AlTaC2 (P4/mmm)

This crystal was modelled from VTaC2 (P4/mmm; itself made from TaC by substitution) by replacing V by Al.

The geometry is from PBEsol (420 eV cutoff) under symmetry constraints. Values from the machine-learned potential MACE-MPA-0 and r2SCAN+rVV10 follow a separate relaxation.

Computing times, on virtual CPUs of a shared Intel Xeon (Granite Rapids) server
Method | k-points | One run
PBEsol | 11×11×8 | 14 s on 1 CPU
r2SCAN+rVV10 | 11×11×8 | 12 s on 1 CPU
MACE-MPA-0 | n/a | under 1 s on 1 CPU
One run is the wall time to compute the 4-atom cell from scratch, at fixed geometry with those k-points, plus any analysis of its bands, orbitals and charges, which differs between methods.

The density of states is a broadened average over interpolated bands, and can be 20% or more from the value at the Fermi level itself. PBEsol: This metal's phonons change too much with the k-mesh or smearing to give. The formation energy's elemental references include diamond-cubic C.

data_AlTaC2
_symmetry_space_group_name_H-M 'P4/mmm'
_symmetry_Int_Tables_number 123
_cell_length_a 3.078
_cell_length_b 3.078
_cell_length_c 4.375
_cell_angle_alpha 90
_cell_angle_beta 90
_cell_angle_gamma 90
loop_
_atom_site_label
_atom_site_fract_x
_atom_site_fract_y
_atom_site_fract_z
C1 0 0 0.5
C2 0.5 0.5 0
Al1 0.5 0.5 0.5
Ta1 0 0 0

Property | PBEsol | MACE-MPA-0 | r2SCAN+rVV10
Formation energy (eV/atom) | −0.148 | −0.087 | −0.247
Volume per atom (Å³) | 10.36 | 10.75 | 10.42
Bulk modulus (GPa) | 272 | 221 | n/a
Density of states at E_F (states/eV per atom) | 0.22 | n/a | 0.19
Shear modulus (GPa) | 179 | 118 | n/a
Debye temperature from elasticity (K) | 664 | 545 | n/a

It has no band gap in PBEsol, and the states at the Fermi level are mainly C p and Ta d.

At 0 K, PBEsol finds no imaginary vibration at the zone centre, though MACE-MPA-0 finds it unstable, with imaginary vibration in a supercell of 32 atoms (down to 35i cm⁻¹).